Relaxed structures: HfTi2Mo3N6

In HfTi2Mo3N6, every Mo atom was replaced by V or W. Each began in the structure of HfTi2Mo3N6, and the atoms and the lattice relaxed within its symmetry.

HfTi2Mo3N6 (P3m1), unstable to distortion according to a learned potential, relaxed in SCAN (VASP):
{"group": "P3m1", "cell": {"a": 2.899, "c": 16.716}, "sites": [["Hf", "1a", 0, 0, 0.6653], ["Mo", "1a", 0, 0, 0.0063], ["Mo", "1a", 0, 0, 0.4918], ["Mo", "1a", 0, 0, 0.8385], ["N", "1b", "1/3", "2/3", 0.2493], ["N", "1b", "1/3", "2/3", 0.5761], ["N", "1b", "1/3", "2/3", 0.923], ["N", "1c", "2/3", "1/3", 0.0925], ["N", "1c", "2/3", "1/3", 0.4053], ["N", "1c", "2/3", "1/3", 0.7538], ["Ti", "1a", 0, 0, 0.1696], ["Ti", "1a", 0, 0, 0.3283]]}

HfTi2Mo3N6 (P3m1), unstable to distortion according to a learned potential, relaxed in LDA (SIESTA):
{"group": "P3m1", "cell": {"a": 2.865, "c": 16.628}, "sites": [["Hf", "1a", 0, 0, 0.6652], ["Mo", "1a", 0, 0, 0.0066], ["Mo", "1a", 0, 0, 0.4916], ["Mo", "1a", 0, 0, 0.8388], ["N", "1b", "1/3", "2/3", 0.2492], ["N", "1b", "1/3", "2/3", 0.5751], ["N", "1b", "1/3", "2/3", 0.9231], ["N", "1c", "2/3", "1/3", 0.0914], ["N", "1c", "2/3", "1/3", 0.4062], ["N", "1c", "2/3", "1/3", 0.7551], ["Ti", "1a", 0, 0, 0.1697], ["Ti", "1a", 0, 0, 0.3281]]}

HfTi2W3N6 (P3m1), unstable to distortion according to a learned potential, relaxed in PBEsol (VASP):
{"group": "P3m1", "cell": {"a": 2.869, "c": 16.917}, "sites": [["Hf", "1a", 0, 0, 0.6648], ["N", "1b", "1/3", "2/3", 0.2493], ["N", "1b", "1/3", "2/3", 0.5746], ["N", "1b", "1/3", "2/3", 0.9229], ["N", "1c", "2/3", "1/3", 0.091], ["N", "1c", "2/3", "1/3", 0.4069], ["N", "1c", "2/3", "1/3", 0.7553], ["Ti", "1a", 0, 0, 0.1707], ["Ti", "1a", 0, 0, 0.3276], ["W", "1a", 0, 0, 0.0075], ["W", "1a", 0, 0, 0.4913], ["W", "1a", 0, 0, 0.8382]]}

HfTi2W3N6 (P3m1), unstable to distortion according to a learned potential, relaxed in SCAN (VASP):
{"group": "P3m1", "cell": {"a": 2.87, "c": 16.959}, "sites": [["Hf", "1a", 0, 0, 0.6649], ["N", "1b", "1/3", "2/3", 0.2494], ["N", "1b", "1/3", "2/3", 0.575], ["N", "1b", "1/3", "2/3", 0.9227], ["N", "1c", "2/3", "1/3", 0.0917], ["N", "1c", "2/3", "1/3", 0.4064], ["N", "1c", "2/3", "1/3", 0.7547], ["Ti", "1a", 0, 0, 0.1704], ["Ti", "1a", 0, 0, 0.3281], ["W", "1a", 0, 0, 0.0073], ["W", "1a", 0, 0, 0.4916], ["W", "1a", 0, 0, 0.8379]]}

HfTi2W3N6 (P3m1), unstable to distortion according to a learned potential, relaxed in LDA (SIESTA):
{"group": "P3m1", "cell": {"a": 2.853, "c": 16.823}, "sites": [["Hf", "1a", 0, 0, 0.6649], ["N", "1b", "1/3", "2/3", 0.2493], ["N", "1b", "1/3", "2/3", 0.5745], ["N", "1b", "1/3", "2/3", 0.9229], ["N", "1c", "2/3", "1/3", 0.0909], ["N", "1c", "2/3", "1/3", 0.407], ["N", "1c", "2/3", "1/3", 0.7554], ["Ti", "1a", 0, 0, 0.1706], ["Ti", "1a", 0, 0, 0.3277], ["W", "1a", 0, 0, 0.0074], ["W", "1a", 0, 0, 0.4913], ["W", "1a", 0, 0, 0.8382]]}
